Relaxed structures from a DFT study of Mo on Al's site in Al2O3 (R-3c)

They can include metastable forms and reference structures, such as a clean host or a free molecule. Learned potentials proposed many of the starting structures, and made any amorphous part.

A periodic cell (Al31MoO48, net moment 3 μB), relaxed in HSE06:
80
Lattice="-4.7595 -8.2436 0 -9.5189 0 0 -4.7595 -2.7479 -8.6638" pbc="T T T"
Al -14.276 -8.245 -8.424
Al -9.524 -8.212 -8.446
Al -11.864 -4.133 -8.446
Al -7.161 -4.146 -8.446
O -13.39 -9.605 -7.578
O -8.506 -9.482 -7.635
O -11.167 -8.361 -7.579
O -15.897 -8.331 -7.578
O -13.541 -6.796 -7.578
O -8.784 -6.742 -7.59
O -10.963 -5.509 -7.59
O -6.209 -5.494 -7.579
O -13.473 -4.38 -7.635
O -8.803 -4.238 -7.59
O -11.173 -2.633 -7.58
O -6.571 -2.628 -7.635
Al -11.89 -6.872 -6.743
Al -7.139 -6.865 -6.744
Al -9.521 -2.754 -6.743
Mo -4.756 -2.75 -6.736
Al -16.616 -9.586 -6.262
Al -11.945 -9.6 -6.262
Al -14.268 -5.548 -6.262
Al -9.517 -5.497 -6.263
O -14.989 -9.729 -5.408
O -12.636 -8.122 -5.409
O -7.868 -8.13 -5.413
O -15.204 -6.886 -5.408
O -10.441 -6.865 -5.417
O -12.62 -5.61 -5.413
O -7.869 -5.614 -5.417
O -10.24 -4.014 -5.417
O -8.062 -2.753 -5.413
O -10.316 -9.68 -5.343
O -5.495 -4.099 -5.343
O -12.739 -2.714 -5.343
Al -14.276 -8.245 -4.561
Al -9.518 -8.221 -4.56
Al -11.875 -4.134 -4.56
Al -7.157 -4.136 -4.56
Al -11.9 -6.871 -4.092
Al -7.135 -6.874 -4.092
Al -9.514 -2.746 -4.092
Al -4.757 -2.749 -4.045
O -8.791 -6.978 -3.256
O -11.163 -5.383 -3.256
O -8.596 -4.128 -3.256
O -10.982 -8.232 -3.232
O -6.213 -8.246 -3.247
O -13.548 -6.983 -3.247
O -6.416 -5.397 -3.232
O -3.827 -4.12 -3.245
O -11.152 -2.86 -3.231
O -6.409 -2.869 -3.244
O -8.788 -1.26 -3.247
O -4.035 -1.257 -3.245
Al -9.516 -5.497 -2.411
Al -4.75 -5.5 -2.412
Al -7.142 -1.381 -2.413
Al -2.379 -1.368 -2.412
Al -14.276 -8.245 -1.914
Al -9.527 -8.243 -1.93
Al -11.889 -4.115 -1.93
Al -7.134 -4.133 -1.93
O -12.626 -8.36 -1.074
O -7.883 -8.359 -1.115
O -10.246 -6.755 -1.09
O -5.484 -6.761 -1.074
O -12.811 -5.481 -1.115
O -8.063 -5.5 -1.089
O -10.241 -4.239 -1.089
O -5.483 -4.234 -1.088
O -7.856 -2.653 -1.115
O -3.11 -2.637 -1.088
O -10.439 -1.373 -1.074
O -5.679 -1.379 -1.088
Al -7.16 -6.876 -0.258
Al -11.89 -6.849 -0.258
Al -9.501 -2.767 -0.258
Al -4.757 -2.749 -0.241

A periodic cell (Al31MoO48, charge -1, net moment 2 μB), relaxed in HSE06:
80
Lattice="-4.7595 -8.2436 0 -9.5189 0 0 -4.7595 -2.7479 -8.6638" pbc="T T T"
Al -14.276 -8.245 -8.425
Al -9.518 -8.231 -8.435
Al -11.881 -4.128 -8.438
Al -7.148 -4.132 -8.435
O -13.398 -9.599 -7.579
O -8.479 -9.463 -7.641
O -15.886 -8.326 -7.58
O -11.17 -8.348 -7.588
O -13.542 -6.808 -7.581
O -8.784 -6.741 -7.592
O -10.961 -5.508 -7.593
O -6.218 -5.503 -7.588
O -13.465 -4.413 -7.64
O -8.802 -4.238 -7.591
O -11.159 -2.636 -7.59
O -6.598 -2.617 -7.637
Al -11.897 -6.869 -6.744
Al -7.136 -6.872 -6.743
Mo -4.757 -2.753 -6.656
Al -9.516 -2.749 -6.743
Al -16.635 -9.6 -6.274
Al -11.924 -9.607 -6.271
Al -14.273 -5.522 -6.273
Al -9.517 -5.497 -6.268
O -14.984 -9.727 -5.413
O -12.642 -8.118 -5.412
O -7.869 -8.127 -5.412
O -15.205 -6.893 -5.413
O -10.443 -6.852 -5.414
O -12.618 -5.611 -5.412
O -7.88 -5.623 -5.414
O -10.229 -4.018 -5.415
O -8.064 -2.755 -5.411
O -10.369 -9.607 -5.309
O -5.532 -4.184 -5.304
O -12.649 -2.704 -5.311
Al -14.277 -8.245 -4.567
Al -9.523 -8.212 -4.559
Al -11.866 -4.134 -4.558
Al -7.164 -4.146 -4.557
Al -11.906 -6.869 -4.096
Al -7.134 -6.88 -4.096
Al -4.761 -2.75 -4.136
Al -9.511 -2.742 -4.096
O -8.793 -6.976 -3.257
O -11.159 -5.382 -3.258
O -8.598 -4.132 -3.258
O -3.825 -4.112 -3.254
O -6.405 -2.874 -3.253
O -4.042 -1.26 -3.254
O -6.213 -8.25 -3.247
O -10.99 -8.214 -3.213
O -13.553 -6.98 -3.247
O -6.428 -5.414 -3.211
O -11.133 -2.861 -3.213
O -8.785 -1.258 -3.248
Al -9.517 -5.497 -2.406
Al -4.748 -5.49 -2.417
Al -7.136 -1.387 -2.417
Al -2.389 -1.371 -2.417
Al -14.276 -8.245 -1.899
Al -9.532 -8.246 -1.935
Al -11.889 -4.108 -1.935
Al -7.128 -4.137 -1.934
O -12.623 -8.363 -1.078
O -7.889 -8.357 -1.126
O -10.248 -6.754 -1.091
O -5.483 -6.757 -1.076
O -12.806 -5.476 -1.128
O -8.064 -5.503 -1.09
O -10.238 -4.237 -1.091
O -5.479 -4.234 -1.089
O -7.854 -2.66 -1.129
O -3.111 -2.634 -1.089
O -10.443 -1.374 -1.076
O -5.68 -1.382 -1.089
Al -7.156 -6.883 -0.251
Al -11.897 -6.848 -0.253
Al -9.494 -2.761 -0.252
Al -4.757 -2.75 -0.243

A periodic cell (Al31MoO48, charge -2, net moment 1 μB), relaxed in HSE06:
80
Lattice="-4.7595 -8.2436 0 -9.5189 0 0 -4.7595 -2.7479 -8.6638" pbc="T T T"
Al -14.274 -8.23 -8.446
Al -9.528 -8.155 -8.441
Al -7.179 -4.16 -8.435
Al -11.829 -4.12 -8.427
O -8.443 -9.375 -7.669
O -13.424 -4.463 -7.672
O -6.691 -2.607 -7.67
O -13.416 -9.569 -7.605
O -15.867 -8.302 -7.606
O -11.17 -8.334 -7.583
O -13.538 -6.816 -7.607
O -8.768 -6.704 -7.607
O -10.948 -5.514 -7.607
O -6.215 -5.507 -7.59
O -8.822 -4.222 -7.607
O -11.144 -2.611 -7.588
Mo -4.774 -2.717 -6.803
Al -11.909 -6.867 -6.74
Al -7.118 -6.868 -6.741
Al -9.51 -2.713 -6.742
Al -16.639 -9.593 -6.261
Al -11.902 -9.603 -6.252
Al -14.275 -5.498 -6.271
Al -9.513 -5.479 -6.283
O -7.892 -8.104 -5.465
O -12.596 -5.576 -5.468
O -8.053 -2.768 -5.463
O -14.99 -9.718 -5.432
O -12.626 -8.108 -5.433
O -15.202 -6.865 -5.435
O -10.431 -6.84 -5.431
O -7.872 -5.595 -5.433
O -10.235 -4.005 -5.433
O -10.327 -9.628 -5.319
O -5.503 -4.101 -5.344
O -12.715 -2.709 -5.349
Al -9.515 -8.205 -4.577
Al -11.877 -4.114 -4.583
Al -7.143 -4.12 -4.579
Al -14.271 -8.228 -4.401
Al -11.904 -6.853 -4.123
Al -7.128 -6.864 -4.124
Al -9.507 -2.725 -4.122
Al -4.754 -2.725 -4.127
O -6.291 -8.231 -3.359
O -13.506 -6.893 -3.359
O -8.741 -1.315 -3.358
O -8.799 -6.954 -3.287
O -11.15 -5.357 -3.287
O -8.59 -4.126 -3.287
O -3.827 -4.098 -3.266
O -6.401 -2.853 -3.262
O -4.031 -1.244 -3.261
O -10.987 -8.203 -3.226
O -6.414 -5.391 -3.233
O -11.14 -2.84 -3.234
Al -4.724 -5.563 -2.456
Al -7.219 -1.344 -2.452
Al -2.318 -1.29 -2.455
Al -9.514 -5.48 -2.441
Al -9.532 -8.252 -1.968
Al -11.906 -4.079 -1.971
Al -7.106 -4.109 -1.969
O -7.891 -8.335 -1.154
O -12.799 -5.459 -1.151
O -7.855 -2.649 -1.153
O -10.229 -6.74 -1.116
O -8.065 -5.47 -1.116
O -10.247 -4.234 -1.117
O -5.474 -4.213 -1.098
O -3.114 -2.619 -1.097
O -5.677 -1.369 -1.096
O -12.561 -8.333 -1.042
O -5.519 -6.7 -1.042
O -10.46 -1.418 -1.045
Al -14.27 -8.237 -0.585
Al -11.84 -6.782 -0.25
Al -4.755 -2.73 -0.27
Al -7.228 -6.847 -0.25
Al -9.475 -2.819 -0.25

A periodic cell (Al31MoO48, charge -3), relaxed in HSE06:
80
Lattice="-4.7595 -8.2436 0 -9.5189 0 0 -4.7595 -2.7479 -8.6638" pbc="T T T"
Al -14.273 -8.229 -8.453
Al -9.543 -8.184 -8.417
Al -7.154 -4.151 -8.414
Al -11.847 -4.1 -8.413
O -8.402 -9.322 -7.668
O -13.401 -4.527 -7.662
O -6.739 -2.591 -7.666
O -13.432 -9.563 -7.615
O -15.849 -8.289 -7.617
O -11.191 -8.314 -7.592
O -13.539 -6.835 -7.616
O -8.774 -6.705 -7.604
O -10.948 -5.506 -7.604
O -6.219 -5.517 -7.592
O -8.82 -4.223 -7.604
O -11.131 -2.607 -7.592
Mo -4.751 -2.732 -6.815
Al -11.927 -6.86 -6.747
Al -7.113 -6.882 -6.747
Al -9.502 -2.7 -6.746
Al -16.685 -9.626 -6.269
Al -11.86 -9.617 -6.268
Al -9.514 -5.48 -6.288
Al -14.278 -5.447 -6.268
O -7.887 -8.103 -5.462
O -12.596 -5.583 -5.46
O -8.057 -2.762 -5.461
O -15.002 -9.719 -5.438
O -12.62 -8.117 -5.437
O -15.198 -6.855 -5.437
O -10.431 -6.841 -5.432
O -7.877 -5.597 -5.431
O -10.233 -4.008 -5.432
O -10.316 -9.621 -5.307
O -5.529 -4.108 -5.308
O -12.694 -2.72 -5.307
Al -9.51 -8.205 -4.576
Al -11.874 -4.124 -4.574
Al -7.156 -4.116 -4.575
Al -14.273 -8.229 -4.416
Al -4.753 -2.734 -4.15
Al -11.905 -6.861 -4.13
Al -7.123 -6.862 -4.13
Al -9.513 -2.72 -4.129
O -6.291 -8.233 -3.368
O -13.508 -6.895 -3.368
O -8.742 -1.313 -3.367
O -8.798 -6.953 -3.291
O -11.147 -5.362 -3.292
O -8.595 -4.125 -3.291
O -3.829 -4.103 -3.257
O -6.403 -2.849 -3.256
O -4.03 -1.246 -3.257
O -10.986 -8.202 -3.226
O -6.421 -5.394 -3.225
O -11.133 -2.845 -3.223
Al -4.723 -5.569 -2.449
Al -9.514 -5.481 -2.443
Al -7.225 -1.341 -2.447
Al -2.313 -1.288 -2.447
Al -9.533 -8.257 -1.968
Al -11.909 -4.075 -1.968
Al -7.1 -4.108 -1.968
O -7.891 -8.33 -1.165
O -12.792 -5.461 -1.167
O -7.859 -2.651 -1.165
O -12.555 -8.331 -1.062
O -10.23 -6.74 -1.126
O -5.524 -6.691 -1.06
O -8.066 -5.472 -1.126
O -10.245 -4.233 -1.126
O -5.474 -4.213 -1.09
O -3.113 -2.617 -1.091
O -10.461 -1.42 -1.06
O -5.677 -1.368 -1.09
Al -14.272 -8.228 -0.542
Al -4.755 -2.73 -0.263
Al -11.841 -6.775 -0.248
Al -7.228 -6.847 -0.248
Al -9.473 -2.819 -0.247

A periodic cell (Al31MoO48, charge -4, net moment 1 μB), relaxed in HSE06:
80
Lattice="-4.7595 -8.2436 0 -9.5189 0 0 -4.7595 -2.7479 -8.6638" pbc="T T T"
Al -9.506 -8.278 -8.48
Al -11.884 -4.122 -8.477
Al -14.296 -8.214 -8.389
Al -7.154 -4.12 -8.449
O -11.208 -8.292 -7.659
O -6.308 -5.571 -7.729
O -13.454 -4.319 -7.738
O -6.653 -2.561 -7.717
O -13.446 -9.578 -7.562
O -8.502 -9.522 -7.609
O -15.913 -8.354 -7.588
O -13.566 -6.76 -7.559
O -8.802 -6.75 -7.604
O -10.962 -5.493 -7.613
O -8.813 -4.225 -7.596
O -11.158 -2.651 -7.615
Al -7.116 -6.873 -6.764
Al -11.929 -6.832 -6.766
Al -9.542 -2.724 -6.738
Mo -4.922 -2.909 -6.531
Al -16.696 -9.616 -6.285
Al -11.937 -9.57 -6.345
Al -9.495 -5.489 -6.275
Al -14.3 -5.34 -5.982
O -10.381 -9.458 -5.47
O -15.228 -6.965 -5.477
O -15.024 -9.74 -5.431
O -12.661 -8.094 -5.433
O -7.885 -8.106 -5.424
O -10.442 -6.821 -5.431
O -12.561 -5.593 -5.39
O -7.831 -5.577 -5.441
O -10.217 -4.026 -5.419
O -8.113 -2.702 -5.439
O -12.64 -2.723 -5.34
Al -6.758 -3.968 -5.142
Al -14.309 -8.27 -4.598
Al -9.532 -8.218 -4.602
Al -11.831 -4.099 -4.521
O -5.415 -4.905 -4.309
Al -11.908 -6.867 -4.106
Al -7.156 -6.815 -4.075
Al -4.761 -2.873 -4.069
Al -9.442 -2.799 -4.082
O -6.216 -8.283 -3.284
O -13.563 -6.992 -3.26
O -8.866 -6.998 -3.289
O -8.782 -1.261 -3.272
O -4.06 -1.28 -3.291
O -11.015 -8.236 -3.242
O -11.155 -5.403 -3.245
O -8.671 -4.149 -3.183
O -6.424 -2.867 -3.236
O -11.082 -2.849 -3.218
O -3.669 -4.04 -3.147
O -6.684 -5.778 -2.726
Al -4.88 -5.438 -2.636
Al -9.539 -5.506 -2.377
Al -7.148 -1.408 -2.432
Al -2.388 -1.381 -2.445
Al -9.555 -8.248 -1.977
Al -7.211 -4.17 -2.022
Al -14.276 -8.24 -1.916
Al -11.888 -4.118 -1.877
O -7.909 -8.335 -1.181
O -12.604 -8.361 -1.129
O -10.285 -6.784 -1.105
O -12.796 -5.485 -1.088
O -10.275 -4.24 -1.06
O -5.485 -4.236 -1.144
O -7.865 -2.666 -1.135
O -3.137 -2.599 -1.107
O -10.456 -1.371 -1.099
O -5.676 -1.383 -1.104
O -5.413 -6.84 -0.982
O -8.188 -5.471 -0.989
Al -7.145 -6.84 -0.356
Al -4.774 -2.776 -0.266
Al -11.918 -6.86 -0.244
Al -9.512 -2.758 -0.176

A periodic cell (Al31MoO48, charge -5), relaxed in HSE06:
80
Lattice="-4.7595 -8.2436 0 -9.5189 0 0 -4.7595 -2.7479 -8.6638" pbc="T T T"
Al -11.743 -4.13 -8.552
Al -9.532 -8.199 -8.513
Al -14.293 -8.175 -8.426
O -13.392 -4.188 -7.968
Al -6.876 -4.146 -7.906
O -6.301 -5.801 -7.793
O -11.507 -10.626 -7.748
O -8.53 -9.611 -7.717
O -11.197 -8.211 -7.662
O -13.499 -9.508 -7.581
O -15.925 -8.398 -7.624
O -8.795 -6.753 -7.629
O -13.536 -6.706 -7.609
O -10.914 -5.466 -7.642
O -8.732 -4.224 -7.579
O -11.128 -2.658 -7.632
Al -7.133 -6.957 -6.75
Al -11.919 -6.789 -6.783
Al -9.522 -2.689 -6.76
Mo -5.012 -2.963 -6.622
Al -11.969 -9.486 -6.375
Al -16.693 -9.684 -6.296
Al -9.489 -5.488 -6.298
Al -14.347 -5.388 -5.915
O -15.052 -9.753 -5.457
O -10.412 -9.532 -5.465
O -7.947 -8.167 -5.538
O -12.671 -8.055 -5.472
O -15.25 -6.963 -5.46
O -10.441 -6.825 -5.469
O -7.843 -5.612 -5.452
O -12.551 -5.548 -5.465
O -8.129 -2.679 -5.503
O -10.216 -4.026 -5.447
O -12.721 -2.785 -5.374
Al -6.856 -3.946 -5.101
Al -9.553 -8.247 -4.64
Al -11.821 -4.098 -4.533
Al -14.328 -8.263 -4.419
O -5.425 -4.779 -4.325
Al -11.918 -6.853 -4.154
Al -7.169 -6.869 -4.07
Al -4.738 -2.851 -4.081
Al -9.462 -2.773 -4.127
O -6.342 -8.319 -3.414
O -8.885 -6.977 -3.369
O -13.528 -6.897 -3.4
O -8.754 -1.315 -3.4
O -11.021 -8.22 -3.279
O -11.134 -5.393 -3.297
O -8.619 -4.149 -3.271
O -6.423 -2.827 -3.3
O -4.077 -1.272 -3.333
O -3.652 -4.053 -3.186
O -11.069 -2.839 -3.226
O -6.646 -5.789 -2.757
Al -4.832 -5.503 -2.659
Al -7.239 -1.355 -2.514
Al -9.52 -5.488 -2.444
Al -2.322 -1.301 -2.344
Al -7.16 -4.145 -2.078
Al -9.541 -8.247 -2.043
Al -11.883 -4.072 -1.914
O -7.928 -8.23 -1.292
O -10.251 -6.758 -1.162
O -5.457 -4.208 -1.179
O -7.832 -2.655 -1.203
O -3.112 -2.598 -1.178
O -12.522 -8.305 -1.141
O -12.776 -5.462 -1.109
O -10.242 -4.245 -1.131
O -5.619 -1.372 -1.129
O -8.171 -5.415 -1.037
O -10.47 -1.374 -0.979
O -5.413 -6.804 -0.946
Al -7.191 -6.816 -0.466
Al -14.159 -8.31 -0.396
Al -11.838 -6.804 -0.298
Al -4.655 -2.732 -0.312
Al -9.483 -2.803 -0.223

A periodic cell (Al31MoO48, charge +3), relaxed in DD-RSH-CAM:
80
Lattice="-4.7595 -8.2436 0 -9.5189 0 0 -4.7595 -2.7479 -8.6638" pbc="T T T"
Al -9.579 -8.17 -8.49
Al -7.17 -4.213 -8.489
Al -11.801 -4.107 -8.49
Al -14.276 -8.245 -8.427
O -13.327 -9.628 -7.587
O -8.692 -9.631 -7.554
O -15.948 -8.373 -7.587
O -11.188 -8.379 -7.576
O -8.806 -6.762 -7.596
O -13.553 -6.729 -7.587
O -10.968 -5.48 -7.597
O -6.183 -5.502 -7.578
O -8.775 -4.247 -7.596
O -13.507 -4.143 -7.554
O -6.349 -2.709 -7.556
O -11.179 -2.606 -7.577
Mo -4.757 -2.75 -6.753
Al -7.173 -6.874 -6.745
Al -11.881 -6.838 -6.745
Al -9.495 -2.778 -6.745
Al -9.517 -5.497 -6.258
Al -16.521 -9.568 -6.218
Al -12.005 -9.529 -6.218
Al -14.3 -5.639 -6.217
O -14.95 -9.735 -5.399
O -10.28 -9.749 -5.405
O -7.879 -8.159 -5.436
O -12.65 -8.087 -5.4
O -15.227 -6.918 -5.399
O -10.45 -6.869 -5.426
O -12.639 -5.587 -5.435
O -7.862 -5.621 -5.426
O -10.239 -4.003 -5.427
O -5.455 -4.035 -5.41
O -12.815 -2.711 -5.41
O -8.032 -2.749 -5.436
Al -9.506 -8.2 -4.553
Al -11.863 -4.154 -4.552
Al -7.181 -4.138 -4.553
Al -14.275 -8.246 -4.523
Al -11.9 -6.875 -4.085
Al -7.132 -6.872 -4.084
Al -9.518 -2.744 -4.084
Al -4.759 -2.748 -3.919
O -10.963 -8.245 -3.26
O -8.778 -6.987 -3.253
O -11.177 -5.389 -3.254
O -6.414 -5.375 -3.26
O -8.595 -4.113 -3.254
O -11.173 -2.87 -3.26
O -6.209 -8.248 -3.238
O -13.552 -6.985 -3.238
O -3.831 -4.134 -3.246
O -6.421 -2.86 -3.243
O -8.788 -1.256 -3.238
O -4.02 -1.253 -3.244
Al -9.516 -5.497 -2.429
Al -4.77 -5.513 -2.429
Al -7.145 -1.356 -2.429
Al -2.356 -1.378 -2.429
Al -14.276 -8.245 -1.914
Al -9.495 -8.246 -1.927
Al -11.908 -4.142 -1.927
Al -7.148 -4.104 -1.927
O -7.84 -8.368 -1.068
O -12.614 -8.339 -1.06
O -10.208 -6.762 -1.094
O -5.507 -6.761 -1.061
O -12.84 -5.514 -1.068
O -8.077 -5.466 -1.093
O -10.265 -4.269 -1.093
O -5.495 -4.228 -1.097
O -3.108 -2.651 -1.096
O -7.871 -2.612 -1.068
O -10.428 -1.393 -1.06
O -5.668 -1.371 -1.096
Al -11.826 -6.853 -0.314
Al -7.186 -6.821 -0.312
Al -9.537 -2.821 -0.314
Al -4.757 -2.75 -0.245

A periodic cell (Al31MoO48, charge +2, net moment 1 μB), relaxed in DD-RSH-CAM:
80
Lattice="-4.7595 -8.2436 0 -9.5189 0 0 -4.7595 -2.7479 -8.6638" pbc="T T T"
Al -9.554 -8.195 -8.469
Al -7.168 -4.169 -8.462
Al -11.803 -4.114 -8.496
Al -14.273 -8.247 -8.43
O -13.356 -9.619 -7.584
O -8.608 -9.556 -7.583
O -11.182 -8.368 -7.577
O -15.928 -8.35 -7.587
O -8.801 -6.751 -7.594
O -13.554 -6.732 -7.585
O -10.974 -5.485 -7.595
O -6.185 -5.49 -7.571
O -13.512 -4.19 -7.605
O -8.792 -4.242 -7.592
O -11.182 -2.615 -7.583
O -6.444 -2.645 -7.611
Al -11.885 -6.854 -6.748
Al -7.167 -6.866 -6.745
Al -9.513 -2.767 -6.743
Mo -4.729 -2.777 -6.743
Al -11.984 -9.567 -6.254
Al -9.521 -5.496 -6.26
Al -16.565 -9.562 -6.248
Al -14.307 -5.628 -6.211
O -10.272 -9.753 -5.412
O -14.975 -9.736 -5.408
O -12.644 -8.107 -5.412
O -7.878 -8.142 -5.427
O -15.228 -6.917 -5.398
O -10.452 -6.871 -5.425
O -12.642 -5.592 -5.435
O -7.868 -5.621 -5.423
O -5.485 -4.059 -5.385
O -10.247 -4.007 -5.423
O -12.788 -2.705 -5.399
O -8.052 -2.75 -5.426
Al -9.51 -8.213 -4.558
Al -11.87 -4.15 -4.551
Al -7.181 -4.139 -4.556
Al -14.277 -8.256 -4.539
Al -11.901 -6.878 -4.091
Al -7.138 -6.878 -4.083
Al -9.522 -2.749 -4.089
Al -4.764 -2.761 -3.958
O -10.968 -8.253 -3.264
O -8.787 -6.989 -3.254
O -11.176 -5.391 -3.258
O -6.416 -5.382 -3.252
O -8.598 -4.121 -3.252
O -11.173 -2.87 -3.253
O -4.028 -1.262 -3.253
O -6.212 -8.252 -3.242
O -13.551 -6.988 -3.249
O -3.831 -4.133 -3.246
O -6.421 -2.866 -3.246
O -8.792 -1.261 -3.245
Al -9.519 -5.503 -2.422
Al -4.765 -5.514 -2.417
Al -7.146 -1.368 -2.43
Al -2.368 -1.378 -2.417
Al -14.278 -8.247 -1.923
Al -9.507 -8.243 -1.931
Al -11.904 -4.135 -1.928
Al -7.146 -4.122 -1.924
O -12.617 -8.351 -1.073
O -7.859 -8.37 -1.088
O -10.23 -6.761 -1.095
O -5.491 -6.762 -1.075
O -12.83 -5.502 -1.085
O -8.072 -5.486 -1.086
O -10.257 -4.263 -1.095
O -5.491 -4.232 -1.095
O -7.869 -2.624 -1.078
O -3.104 -2.646 -1.09
O -10.43 -1.387 -1.067
O -5.667 -1.38 -1.105
Al -11.859 -6.85 -0.287
Al -7.161 -6.856 -0.279
Al -9.535 -2.807 -0.303
Al -4.751 -2.755 -0.245

A periodic cell (Al31MoO48, charge +1, net moment 2 μB), relaxed in DD-RSH-CAM:
80
Lattice="-4.7595 -8.2436 0 -9.5189 0 0 -4.7595 -2.7479 -8.6638" pbc="T T T"
Al -9.532 -8.201 -8.456
Al -7.167 -4.165 -8.457
Al -11.844 -4.129 -8.459
Al -14.276 -8.245 -8.425
O -13.365 -9.614 -7.578
O -8.548 -9.53 -7.629
O -11.17 -8.371 -7.574
O -15.912 -8.342 -7.579
O -13.544 -6.773 -7.579
O -8.788 -6.746 -7.59
O -10.962 -5.502 -7.59
O -6.197 -5.492 -7.575
O -13.482 -4.309 -7.623
O -8.796 -4.24 -7.588
O -11.176 -2.625 -7.577
O -6.499 -2.65 -7.619
Mo -4.76 -2.755 -6.751
Al -11.883 -6.864 -6.743
Al -7.147 -6.863 -6.742
Al -9.517 -2.762 -6.742
Al -16.591 -9.575 -6.258
Al -14.275 -5.577 -6.251
Al -9.517 -5.497 -6.26
Al -11.968 -9.577 -6.248
O -14.985 -9.733 -5.408
O -10.287 -9.712 -5.375
O -12.637 -8.114 -5.406
O -7.868 -8.136 -5.419
O -15.21 -6.89 -5.406
O -10.444 -6.869 -5.418
O -12.625 -5.608 -5.419
O -7.865 -5.616 -5.418
O -5.484 -4.063 -5.374
O -10.244 -4.008 -5.419
O -12.789 -2.722 -5.382
O -8.057 -2.749 -5.419
Al -14.278 -8.246 -4.553
Al -9.512 -8.216 -4.558
Al -11.876 -4.142 -4.557
Al -7.165 -4.135 -4.557
Al -11.898 -6.872 -4.088
Al -7.135 -6.871 -4.088
Al -9.519 -2.747 -4.089
Al -4.762 -2.749 -3.986
O -8.788 -6.983 -3.253
O -11.169 -5.382 -3.254
O -8.594 -4.123 -3.254
O -10.972 -8.242 -3.245
O -6.211 -8.246 -3.246
O -13.55 -6.985 -3.247
O -6.413 -5.384 -3.243
O -3.829 -4.124 -3.245
O -11.167 -2.862 -3.246
O -6.414 -2.866 -3.242
O -8.791 -1.258 -3.248
O -4.03 -1.256 -3.244
Al -9.517 -5.497 -2.413
Al -4.755 -5.505 -2.412
Al -7.146 -1.373 -2.413
Al -2.371 -1.369 -2.413
Al -14.276 -8.245 -1.925
Al -9.519 -8.241 -1.925
Al -11.892 -4.123 -1.926
Al -7.139 -4.127 -1.925
O -12.624 -8.358 -1.076
O -7.87 -8.364 -1.095
O -10.239 -6.755 -1.088
O -5.488 -6.763 -1.073
O -12.82 -5.488 -1.1
O -8.067 -5.494 -1.087
O -10.243 -4.244 -1.088
O -5.485 -4.236 -1.088
O -7.858 -2.642 -1.098
O -3.108 -2.64 -1.088
O -10.436 -1.377 -1.073
O -5.677 -1.378 -1.089
Al -11.881 -6.853 -0.267
Al -7.161 -6.863 -0.266
Al -9.508 -2.774 -0.266
Al -4.757 -2.751 -0.239

A periodic cell (Al31MoO48, net moment 3 μB), relaxed in DD-RSH-CAM:
80
Lattice="-4.7595 -8.2436 0 -9.5189 0 0 -4.7595 -2.7479 -8.6638" pbc="T T T"
Al -14.276 -8.245 -8.423
Al -9.522 -8.212 -8.447
Al -11.865 -4.135 -8.447
Al -7.163 -4.144 -8.447
O -13.389 -9.605 -7.577
O -8.503 -9.482 -7.639
O -11.167 -8.363 -7.579
O -15.897 -8.332 -7.577
O -13.543 -6.796 -7.577
O -8.785 -6.74 -7.59
O -10.96 -5.509 -7.59
O -6.207 -5.493 -7.579
O -13.474 -4.382 -7.639
O -8.804 -4.239 -7.589
O -11.175 -2.631 -7.579
O -6.572 -2.625 -7.64
Al -11.889 -6.872 -6.743
Al -7.139 -6.864 -6.743
Al -9.521 -2.755 -6.743
Mo -4.756 -2.75 -6.735
Al -16.614 -9.585 -6.263
Al -11.947 -9.599 -6.263
Al -14.268 -5.551 -6.263
Al -9.517 -5.497 -6.264
O -14.988 -9.731 -5.408
O -12.635 -8.121 -5.408
O -7.866 -8.128 -5.413
O -15.205 -6.886 -5.408
O -10.443 -6.866 -5.416
O -12.619 -5.613 -5.413
O -7.868 -5.617 -5.417
O -10.24 -4.012 -5.417
O -8.064 -2.753 -5.413
O -10.313 -9.683 -5.345
O -5.495 -4.095 -5.346
O -12.742 -2.716 -5.345
Al -14.276 -8.245 -4.56
Al -9.519 -8.222 -4.559
Al -11.875 -4.133 -4.559
Al -7.156 -4.137 -4.559
Al -11.9 -6.87 -4.092
Al -7.136 -6.874 -4.092
Al -9.514 -2.746 -4.092
Al -4.757 -2.749 -4.04
O -8.793 -6.98 -3.257
O -11.164 -5.38 -3.257
O -8.593 -4.129 -3.257
O -10.98 -8.233 -3.232
O -6.211 -8.246 -3.248
O -13.549 -6.984 -3.247
O -6.416 -5.395 -3.232
O -3.825 -4.119 -3.243
O -11.153 -2.861 -3.231
O -6.409 -2.871 -3.243
O -8.789 -1.258 -3.248
O -4.037 -1.255 -3.243
Al -9.516 -5.497 -2.41
Al -4.749 -5.5 -2.411
Al -7.143 -1.382 -2.412
Al -2.379 -1.367 -2.411
Al -14.276 -8.245 -1.916
Al -9.528 -8.243 -1.93
Al -11.889 -4.114 -1.93
Al -7.133 -4.134 -1.93
O -12.626 -8.363 -1.075
O -7.884 -8.361 -1.116
O -10.246 -6.753 -1.089
O -5.482 -6.76 -1.075
O -12.812 -5.48 -1.116
O -8.066 -5.501 -1.089
O -10.238 -4.24 -1.089
O -5.48 -4.237 -1.087
O -7.854 -2.654 -1.117
O -3.109 -2.635 -1.087
O -10.442 -1.372 -1.074
O -5.682 -1.38 -1.086
Al -7.16 -6.878 -0.257
Al -11.891 -6.849 -0.257
Al -9.499 -2.766 -0.257
Al -4.757 -2.75 -0.239
